HgAlGaSe4 (I-4)

This crystal was derived from ZnAl2Se4 (I-4) by replacing 50% of the Al by Ga in an ordered pattern, then replacing Zn by Hg.

PBEsol: plane-wave DFT, gave the structure
HSEsol: hybrid DFT, at the PBEsol geometry
PET-MAD-S 1.6: machine-learned potential, relaxed for itself

Computing times, on virtual CPUs of a shared Intel Xeon (Granite Rapids) server
Method | k-points | One run
PBEsol | 9×9×9 | 3.5 min on 1 CPU
r2SCAN | 9×9×9 | 2.6 min on 2 CPUs
HSEsol | 5×5×5 | 2.7 min on 4 CPUs
PET-MAD-S 1.6 | n/a | under 1 s on 1 CPU
One run is the wall time to compute the 7-atom cell from scratch, at fixed geometry with those k-points, plus any analysis of its bands, orbitals and charges, which differs between methods.

Spin-orbit coupling is left out of the properties listed below, though the crystal holds Hg.

The crystal is tetragonal (I-4). Its primitive cell in extended XYZ format, in Å:
7
Lattice="-2.8579 2.8579 5.4252 2.8579 -2.8579 5.4252 2.8579 2.8579 -5.4252" pbc="T T T"
Ga 2.858 0 2.713
Al 0 0 5.425
Hg 0 0 0
Se 1.382 -1.263 6.939
Se 1.595 1.476 -1.514
Se 1.263 1.382 3.911
Se 1.476 4.121 1.514

Al has 4 Se at 2.41 Å; Ga has 4 Se at 2.43 Å; Hg has 4 Se at 2.65 Å.

At 0 K, PET-MAD-S 1.6 finds no imaginary vibration in a supercell of 56 atoms.

Band gap (eV): PBEsol gives 1.31, HSEsol gives 2.19
Formation energy (eV/atom): PBEsol gives −0.578, PET-MAD-S 1.6 gives −0.722
Volume per atom (Å³): PBEsol gives 25.32, PET-MAD-S 1.6 gives 26.19
Bulk modulus (GPa): PET-MAD-S 1.6 gives 37
Harmonic-mean electron mass (m_e): PBEsol gives 0.137
Harmonic-mean hole mass (m_e): PBEsol gives 0.29

In PBEsol the gap is direct; the valence edge is mainly Se p; the conduction edge is mainly Se s, Hg s and Se p.